Relaxed structures: Sb2Se3

Biaxial strain was applied to Sb2Se3 in the (100) plane. Positive strain is tensile. The atoms and the rest of the lattice relaxed, so that the only stress is the imposed one.

Sb2Se3 (Pnma), -1.5% biaxial strain in the (100) plane, relaxed in PBE+D3(BJ) (VASP):
{"group": "Pnma", "cell": {"a": 11.859, "b": 3.929, "c": 11.143}, "sites": [["Sb", "4c", 0.02, 0.25, 0.3307], ["Sb", "4c", 0.1514, 0.75, 0.0402], ["Se", "4c", 0.0535, 0.25, 0.8648], ["Se", "4c", 0.1307, 0.75, 0.4507], ["Se", "4c", 0.2168, 0.25, 0.2016]]}

Sb2Se3 (Pnma), -0.75% biaxial strain in the (100) plane, relaxed in PBE+D3(BJ) (VASP):
{"group": "Pnma", "cell": {"a": 11.761, "b": 3.959, "c": 11.228}, "sites": [["Sb", "4c", 0.0192, 0.25, 0.3302], ["Sb", "4c", 0.1514, 0.75, 0.0402], ["Se", "4c", 0.0548, 0.25, 0.8657], ["Se", "4c", 0.1299, 0.75, 0.4486], ["Se", "4c", 0.2166, 0.25, 0.2004]]}

Sb2Se3 (Pnma), +0.75% biaxial strain in the (100) plane, relaxed in PBE+D3(BJ) (VASP):
{"group": "Pnma", "cell": {"a": 11.597, "b": 4.019, "c": 11.398}, "sites": [["Sb", "4c", 0.0186, 0.25, 0.3289], ["Sb", "4c", 0.1514, 0.75, 0.0399], ["Se", "4c", 0.0571, 0.25, 0.8677], ["Se", "4c", 0.128, 0.75, 0.445], ["Se", "4c", 0.216, 0.25, 0.1977]]}

Sb2Se3 (Pnma), +1.5% biaxial strain in the (100) plane, relaxed in PBE+D3(BJ) (VASP):
{"group": "Pnma", "cell": {"a": 11.526, "b": 4.049, "c": 11.483}, "sites": [["Sb", "4c", 0.0187, 0.25, 0.3282], ["Sb", "4c", 0.1514, 0.75, 0.0396], ["Se", "4c", 0.0581, 0.25, 0.8688], ["Se", "4c", 0.127, 0.75, 0.4434], ["Se", "4c", 0.2158, 0.25, 0.1963]]}

Sb2Se3 (Pnma), +1.5% biaxial strain in the (100) plane, other dimensions held, relaxed in PBE+D3(BJ) (VASP):
{"group": "Pnma", "cell": {"a": 11.676, "b": 4.049, "c": 11.483}, "sites": [["Sb", "4c", 0.021, 0.25, 0.3284], ["Sb", "4c", 0.1497, 0.75, 0.0394], ["Se", "4c", 0.0568, 0.25, 0.8685], ["Se", "4c", 0.1273, 0.75, 0.4444], ["Se", "4c", 0.2147, 0.25, 0.1958]]}
